Relaxed structures: Na2ZnGe

In Na2ZnGe, every Na atom was replaced by Li, Mg or In. Each began in the structure of Na2ZnGe, and the atoms and the lattice relaxed within its symmetry.

In2ZnGe (Cmcm), held on the lattice of Na2ZnGe, relaxed in PBE (VASP):
{"group": "Cmcm", "cell": {"a": 9.245, "b": 7.439, "c": 5.523}, "sites": [["Ge", "4c", 0, 0.1962, 0.75], ["In", "8g", 0.1809, 0.1562, 0.25], ["Zn", "4b", 0, 0.5, 0]]}
